Relaxed structures: Pb3SnO4

Biaxial strain was applied to Pb3SnO4 in the (001) plane. Positive strain is tensile. Indices refer to the conventional cell of the ordered crystal (Pm). The atoms and the rest of the lattice relaxed, so that the only stress is the imposed one.

Pb3SnO4 (Pm), relaxed in rev-vdW-DF2 (VASP):
{"group": "Pm", "cell": {"a": 5.574, "b": 4.675, "c": 5.914, "beta": 95.12}, "sites": [["O", "1a", 0.419, 0, 0.1179], ["O", "1a", 0.8776, 0, 0.8664], ["O", "1b", 0.1058, 0.5, 0.1432], ["O", "1b", 0.5749, 0.5, 0.8559], ["Pb", "1a", 0.034, 0, 0.2406], ["Pb", "1b", 0.5131, 0.5, 0.231], ["Pb", "1b", 0.9739, 0.5, 0.7679], ["Sn", "1a", 0.5017, 0, 0.7771]]}

Pb3SnO4 (Pm), -2% biaxial strain in the (001) plane, relaxed in rev-vdW-DF2 (VASP):
{"group": "Pm", "cell": {"a": 5.462, "b": 4.582, "c": 5.973, "beta": 94.77}, "sites": [["O", "1a", 0.4193, 0, 0.1162], ["O", "1a", 0.8806, 0, 0.8685], ["O", "1b", 0.1027, 0.5, 0.1406], ["O", "1b", 0.5726, 0.5, 0.8575], ["Pb", "1a", 0.0271, 0, 0.2421], ["Pb", "1b", 0.5172, 0.5, 0.232], ["Pb", "1b", 0.9818, 0.5, 0.7665], ["Sn", "1a", 0.4987, 0, 0.7766]]}

Pb3SnO4 (Pm), -1% biaxial strain in the (001) plane, relaxed in rev-vdW-DF2 (VASP):
{"group": "Pm", "cell": {"a": 5.518, "b": 4.628, "c": 5.943, "beta": 94.94}, "sites": [["O", "1a", 0.4191, 0, 0.1171], ["O", "1a", 0.879, 0, 0.8673], ["O", "1b", 0.1043, 0.5, 0.142], ["O", "1b", 0.5738, 0.5, 0.8566], ["Pb", "1a", 0.0305, 0, 0.2413], ["Pb", "1b", 0.5152, 0.5, 0.2315], ["Pb", "1b", 0.9779, 0.5, 0.7672], ["Sn", "1a", 0.5001, 0, 0.7769]]}

Pb3SnO4 (Pm), +1% biaxial strain in the (001) plane, relaxed in rev-vdW-DF2 (VASP):
{"group": "Pm", "cell": {"a": 5.629, "b": 4.722, "c": 5.885, "beta": 95.28}, "sites": [["O", "1a", 0.4191, 0, 0.1186], ["O", "1a", 0.8764, 0, 0.8656], ["O", "1b", 0.107, 0.5, 0.1441], ["O", "1b", 0.5759, 0.5, 0.8554], ["Pb", "1a", 0.0375, 0, 0.2397], ["Pb", "1b", 0.5107, 0.5, 0.2306], ["Pb", "1b", 0.97, 0.5, 0.7685], ["Sn", "1a", 0.5034, 0, 0.7774]]}

Pb3SnO4 (Pm), +2% biaxial strain in the (001) plane, relaxed in rev-vdW-DF2 (VASP):
{"group": "Pm", "cell": {"a": 5.685, "b": 4.769, "c": 5.856, "beta": 95.35}, "sites": [["O", "1a", 0.4189, 0, 0.1192], ["O", "1a", 0.8754, 0, 0.865], ["O", "1b", 0.1079, 0.5, 0.1449], ["O", "1b", 0.5771, 0.5, 0.8548], ["Pb", "1a", 0.0408, 0, 0.239], ["Pb", "1b", 0.5078, 0.5, 0.2303], ["Pb", "1b", 0.9664, 0.5, 0.7691], ["Sn", "1a", 0.5056, 0, 0.7777]]}

Pb3SnO4 (Pm), +2% biaxial strain in the (001) plane, other dimensions held, relaxed in rev-vdW-DF2 (VASP):
{"group": "Pm", "cell": {"a": 5.685, "b": 4.769, "c": 5.914, "beta": 95.2}, "sites": [["O", "1a", 0.4188, 0, 0.1183], ["O", "1a", 0.8759, 0, 0.8669], ["O", "1b", 0.1074, 0.5, 0.1427], ["O", "1b", 0.5775, 0.5, 0.8568], ["Pb", "1a", 0.0405, 0, 0.2365], ["Pb", "1b", 0.5072, 0.5, 0.2283], ["Pb", "1b", 0.9665, 0.5, 0.7708], ["Sn", "1a", 0.5062, 0, 0.7798]]}
